Relaxed structures: Ti3Zn2Ga

Biaxial strain was applied to Ti3Zn2Ga in the (001) plane. Positive strain is tensile. The atoms and the rest of the lattice relaxed, so that the only stress is the imposed one.

Ti3Zn2Ga (P4/mmm), relaxed in AM05 (VASP):
{"group": "P4/mmm", "cell": {"a": 2.786, "c": 11.53}, "sites": [["Ga", "1d", 0.5, 0.5, 0.5], ["Ti", "1a", 0, 0, 0], ["Ti", "2g", 0, 0, 0.3337], ["Zn", "2h", 0.5, 0.5, 0.166]]}

Ti3Zn2Ga (P4/mmm), relaxed in SCAN+rVV10 (VASP):
{"group": "P4/mmm", "cell": {"a": 2.819, "c": 11.336}, "sites": [["Ga", "1d", 0.5, 0.5, 0.5], ["Ti", "1a", 0, 0, 0], ["Ti", "2g", 0, 0, 0.3325], ["Zn", "2h", 0.5, 0.5, 0.1655]]}

Ti3Zn2Ga (P4/mmm), relaxed in HISS (our DFT code):
{"group": "P4/mmm", "cell": {"a": 2.8, "c": 11.712}, "sites": [["Ga", "1d", 0.5, 0.5, 0.5], ["Ti", "1a", 0, 0, 0], ["Ti", "2g", 0, 0, 0.3342], ["Zn", "2h", 0.5, 0.5, 0.1652]]}

Ti3Zn2Ga (P4/mmm), relaxed in HSE06 (our DFT code):
{"group": "P4/mmm", "cell": {"a": 2.815, "c": 11.671}, "sites": [["Ga", "1d", 0.5, 0.5, 0.5], ["Ti", "1a", 0, 0, 0], ["Ti", "2g", 0, 0, 0.3344], ["Zn", "2h", 0.5, 0.5, 0.1653]]}

Ti3Zn2Ga (P4/mmm), -1.5% biaxial strain in the (001) plane, relaxed in r2SCAN (our DFT code):
{"group": "P4/mmm", "cell": {"a": 2.771, "c": 11.774}, "sites": [["Ga", "1d", 0.5, 0.5, 0.5], ["Ti", "1a", 0, 0, 0], ["Ti", "2g", 0, 0, 0.3335], ["Zn", "2h", 0.5, 0.5, 0.1659]]}

Ti3Zn2Ga (P4/mmm), -1.5% biaxial strain in the (001) plane, relaxed in PBEsol (our DFT code):
{"group": "P4/mmm", "cell": {"a": 2.743, "c": 11.734}, "sites": [["Ga", "1d", 0.5, 0.5, 0.5], ["Ti", "1a", 0, 0, 0], ["Ti", "2g", 0, 0, 0.3336], ["Zn", "2h", 0.5, 0.5, 0.1661]]}

Ti3Zn2Ga (P4/mmm), -1.5% biaxial strain in the (001) plane, relaxed in AM05 (VASP):
{"group": "P4/mmm", "cell": {"a": 2.744, "c": 11.738}, "sites": [["Ga", "1d", 0.5, 0.5, 0.5], ["Ti", "1a", 0, 0, 0], ["Ti", "2g", 0, 0, 0.3339], ["Zn", "2h", 0.5, 0.5, 0.1662]]}

Ti3Zn2Ga (P4/mmm), -1.5% biaxial strain in the (001) plane, relaxed in r2SCAN+SOC (our DFT code):
{"group": "P4/mmm", "cell": {"a": 2.771, "c": 11.774}, "sites": [["Ga", "1d", 0.5, 0.5, 0.5], ["Ti", "1a", 0, 0, 0], ["Ti", "2g", 0, 0, 0.3335], ["Zn", "2h", 0.5, 0.5, 0.1659]]}

Ti3Zn2Ga (P4/mmm), -1.5% biaxial strain in the (001) plane, relaxed in HISS (our DFT code):
{"group": "P4/mmm", "cell": {"a": 2.758, "c": 11.89}, "sites": [["Ga", "1d", 0.5, 0.5, 0.5], ["Ti", "1a", 0, 0, 0], ["Ti", "2g", 0, 0, 0.334], ["Zn", "2h", 0.5, 0.5, 0.1654]]}

Ti3Zn2Ga (P4/mmm), -1.5% biaxial strain in the (001) plane, relaxed in HSE06 (our DFT code):
{"group": "P4/mmm", "cell": {"a": 2.773, "c": 11.837}, "sites": [["Ga", "1d", 0.5, 0.5, 0.5], ["Ti", "1a", 0, 0, 0], ["Ti", "2g", 0, 0, 0.3343], ["Zn", "2h", 0.5, 0.5, 0.1655]]}

Ti3Zn2Ga (P4/mmm), -0.75% biaxial strain in the (001) plane, relaxed in r2SCAN (our DFT code):
{"group": "P4/mmm", "cell": {"a": 2.792, "c": 11.668}, "sites": [["Ga", "1d", 0.5, 0.5, 0.5], ["Ti", "1a", 0, 0, 0], ["Ti", "2g", 0, 0, 0.3334], ["Zn", "2h", 0.5, 0.5, 0.1657]]}

Ti3Zn2Ga (P4/mmm), -0.75% biaxial strain in the (001) plane, relaxed in PBEsol (our DFT code):
{"group": "P4/mmm", "cell": {"a": 2.764, "c": 11.629}, "sites": [["Ga", "1d", 0.5, 0.5, 0.5], ["Ti", "1a", 0, 0, 0], ["Ti", "2g", 0, 0, 0.3336], ["Zn", "2h", 0.5, 0.5, 0.166]]}

Ti3Zn2Ga (P4/mmm), -0.75% biaxial strain in the (001) plane, relaxed in AM05 (VASP):
{"group": "P4/mmm", "cell": {"a": 2.765, "c": 11.635}, "sites": [["Ga", "1d", 0.5, 0.5, 0.5], ["Ti", "1a", 0, 0, 0], ["Ti", "2g", 0, 0, 0.3339], ["Zn", "2h", 0.5, 0.5, 0.1661]]}

Ti3Zn2Ga (P4/mmm), -0.75% biaxial strain in the (001) plane, relaxed in r2SCAN+SOC (our DFT code):
{"group": "P4/mmm", "cell": {"a": 2.792, "c": 11.668}, "sites": [["Ga", "1d", 0.5, 0.5, 0.5], ["Ti", "1a", 0, 0, 0], ["Ti", "2g", 0, 0, 0.3334], ["Zn", "2h", 0.5, 0.5, 0.1658]]}

Ti3Zn2Ga (P4/mmm), -0.75% biaxial strain in the (001) plane, relaxed in HISS (our DFT code):
{"group": "P4/mmm", "cell": {"a": 2.779, "c": 11.791}, "sites": [["Ga", "1d", 0.5, 0.5, 0.5], ["Ti", "1a", 0, 0, 0], ["Ti", "2g", 0, 0, 0.3342], ["Zn", "2h", 0.5, 0.5, 0.1653]]}

Ti3Zn2Ga (P4/mmm), -0.75% biaxial strain in the (001) plane, relaxed in HSE06 (our DFT code):
{"group": "P4/mmm", "cell": {"a": 2.794, "c": 11.759}, "sites": [["Ga", "1d", 0.5, 0.5, 0.5], ["Ti", "1a", 0, 0, 0], ["Ti", "2g", 0, 0, 0.3343], ["Zn", "2h", 0.5, 0.5, 0.1655]]}

Ti3Zn2Ga (P4/mmm), +0.75% biaxial strain in the (001) plane, relaxed in r2SCAN (our DFT code):
{"group": "P4/mmm", "cell": {"a": 2.835, "c": 11.448}, "sites": [["Ga", "1d", 0.5, 0.5, 0.5], ["Ti", "1a", 0, 0, 0], ["Ti", "2g", 0, 0, 0.3329], ["Zn", "2h", 0.5, 0.5, 0.1653]]}

Ti3Zn2Ga (P4/mmm), +0.75% biaxial strain in the (001) plane, relaxed in PBEsol (our DFT code):
{"group": "P4/mmm", "cell": {"a": 2.806, "c": 11.421}, "sites": [["Ga", "1d", 0.5, 0.5, 0.5], ["Ti", "1a", 0, 0, 0], ["Ti", "2g", 0, 0, 0.3332], ["Zn", "2h", 0.5, 0.5, 0.1657]]}

Ti3Zn2Ga (P4/mmm), +0.75% biaxial strain in the (001) plane, relaxed in AM05 (VASP):
{"group": "P4/mmm", "cell": {"a": 2.806, "c": 11.426}, "sites": [["Ga", "1d", 0.5, 0.5, 0.5], ["Ti", "1a", 0, 0, 0], ["Ti", "2g", 0, 0, 0.3335], ["Zn", "2h", 0.5, 0.5, 0.1658]]}

Ti3Zn2Ga (P4/mmm), +0.75% biaxial strain in the (001) plane, relaxed in r2SCAN+SOC (our DFT code):
{"group": "P4/mmm", "cell": {"a": 2.835, "c": 11.447}, "sites": [["Ga", "1d", 0.5, 0.5, 0.5], ["Ti", "1a", 0, 0, 0], ["Ti", "2g", 0, 0, 0.3329], ["Zn", "2h", 0.5, 0.5, 0.1654]]}

Ti3Zn2Ga (P4/mmm), +0.75% biaxial strain in the (001) plane, relaxed in HISS (our DFT code):
{"group": "P4/mmm", "cell": {"a": 2.821, "c": 11.621}, "sites": [["Ga", "1d", 0.5, 0.5, 0.5], ["Ti", "1a", 0, 0, 0], ["Ti", "2g", 0, 0, 0.3342], ["Zn", "2h", 0.5, 0.5, 0.165]]}

Ti3Zn2Ga (P4/mmm), +0.75% biaxial strain in the (001) plane, relaxed in HSE06 (our DFT code):
{"group": "P4/mmm", "cell": {"a": 2.836, "c": 11.566}, "sites": [["Ga", "1d", 0.5, 0.5, 0.5], ["Ti", "1a", 0, 0, 0], ["Ti", "2g", 0, 0, 0.3344], ["Zn", "2h", 0.5, 0.5, 0.1653]]}

Ti3Zn2Ga (P4/mmm), +1.5% biaxial strain in the (001) plane, relaxed in r2SCAN (our DFT code):
{"group": "P4/mmm", "cell": {"a": 2.856, "c": 11.315}, "sites": [["Ga", "1d", 0.5, 0.5, 0.5], ["Ti", "1a", 0, 0, 0], ["Ti", "2g", 0, 0, 0.3325], ["Zn", "2h", 0.5, 0.5, 0.165]]}

Ti3Zn2Ga (P4/mmm), +1.5% biaxial strain in the (001) plane, relaxed in PBEsol (our DFT code):
{"group": "P4/mmm", "cell": {"a": 2.827, "c": 11.304}, "sites": [["Ga", "1d", 0.5, 0.5, 0.5], ["Ti", "1a", 0, 0, 0], ["Ti", "2g", 0, 0, 0.3328], ["Zn", "2h", 0.5, 0.5, 0.1654]]}

Ti3Zn2Ga (P4/mmm), +1.5% biaxial strain in the (001) plane, relaxed in AM05 (VASP):
{"group": "P4/mmm", "cell": {"a": 2.827, "c": 11.31}, "sites": [["Ga", "1d", 0.5, 0.5, 0.5], ["Ti", "1a", 0, 0, 0], ["Ti", "2g", 0, 0, 0.3331], ["Zn", "2h", 0.5, 0.5, 0.1656]]}

Ti3Zn2Ga (P4/mmm), +1.5% biaxial strain in the (001) plane, relaxed in SCAN+rVV10 (VASP):
{"group": "P4/mmm", "cell": {"a": 2.86, "c": 11.12}, "sites": [["Ga", "1d", 0.5, 0.5, 0.5], ["Ti", "1a", 0, 0, 0], ["Ti", "2g", 0, 0, 0.3325], ["Zn", "2h", 0.5, 0.5, 0.1655]]}

Ti3Zn2Ga (P4/mmm), +1.5% biaxial strain in the (001) plane, relaxed in r2SCAN+SOC (our DFT code):
{"group": "P4/mmm", "cell": {"a": 2.856, "c": 11.317}, "sites": [["Ga", "1d", 0.5, 0.5, 0.5], ["Ti", "1a", 0, 0, 0], ["Ti", "2g", 0, 0, 0.3325], ["Zn", "2h", 0.5, 0.5, 0.1651]]}

Ti3Zn2Ga (P4/mmm), +1.5% biaxial strain in the (001) plane, relaxed in HISS (our DFT code):
{"group": "P4/mmm", "cell": {"a": 2.842, "c": 11.492}, "sites": [["Ga", "1d", 0.5, 0.5, 0.5], ["Ti", "1a", 0, 0, 0], ["Ti", "2g", 0, 0, 0.3341], ["Zn", "2h", 0.5, 0.5, 0.1647]]}

Ti3Zn2Ga (P4/mmm), +1.5% biaxial strain in the (001) plane, relaxed in HSE06 (our DFT code):
{"group": "P4/mmm", "cell": {"a": 2.857, "c": 11.452}, "sites": [["Ga", "1d", 0.5, 0.5, 0.5], ["Ti", "1a", 0, 0, 0], ["Ti", "2g", 0, 0, 0.3342], ["Zn", "2h", 0.5, 0.5, 0.165]]}

Ti3Zn2Ga (P4/mmm), +1.5% biaxial strain in the (001) plane, other dimensions held, relaxed in r2SCAN (our DFT code):
{"group": "P4/mmm", "cell": {"a": 2.856, "c": 11.56}, "sites": [["Ga", "1d", 0.5, 0.5, 0.5], ["Ti", "1a", 0, 0, 0], ["Ti", "2g", 0, 0, 0.3331], ["Zn", "2h", 0.5, 0.5, 0.1654]]}

Ti3Zn2Ga (P4/mmm), +1.5% biaxial strain in the (001) plane, other dimensions held, relaxed in PBEsol (our DFT code):
{"group": "P4/mmm", "cell": {"a": 2.827, "c": 11.526}, "sites": [["Ga", "1d", 0.5, 0.5, 0.5], ["Ti", "1a", 0, 0, 0], ["Ti", "2g", 0, 0, 0.3334], ["Zn", "2h", 0.5, 0.5, 0.1657]]}

Ti3Zn2Ga (P4/mmm), +1.5% biaxial strain in the (001) plane, other dimensions held, relaxed in AM05 (VASP):
{"group": "P4/mmm", "cell": {"a": 2.827, "c": 11.533}, "sites": [["Ga", "1d", 0.5, 0.5, 0.5], ["Ti", "1a", 0, 0, 0], ["Ti", "2g", 0, 0, 0.3337], ["Zn", "2h", 0.5, 0.5, 0.1659]]}

Ti3Zn2Ga (P4/mmm), +1.5% biaxial strain in the (001) plane, other dimensions held, relaxed in r2SCAN+SOC (our DFT code):
{"group": "P4/mmm", "cell": {"a": 2.856, "c": 11.562}, "sites": [["Ga", "1d", 0.5, 0.5, 0.5], ["Ti", "1a", 0, 0, 0], ["Ti", "2g", 0, 0, 0.3331], ["Zn", "2h", 0.5, 0.5, 0.1654]]}

Ti3Zn2Ga (P4/mmm), +1.5% biaxial strain in the (001) plane, other dimensions held, relaxed in HISS (our DFT code):
{"group": "P4/mmm", "cell": {"a": 2.842, "c": 11.713}, "sites": [["Ga", "1d", 0.5, 0.5, 0.5], ["Ti", "1a", 0, 0, 0], ["Ti", "2g", 0, 0, 0.3344], ["Zn", "2h", 0.5, 0.5, 0.1649]]}

Ti3Zn2Ga (P4/mmm), +1.5% biaxial strain in the (001) plane, other dimensions held, relaxed in HSE06 (our DFT code):
{"group": "P4/mmm", "cell": {"a": 2.857, "c": 11.674}, "sites": [["Ga", "1d", 0.5, 0.5, 0.5], ["Ti", "1a", 0, 0, 0], ["Ti", "2g", 0, 0, 0.3347], ["Zn", "2h", 0.5, 0.5, 0.1652]]}
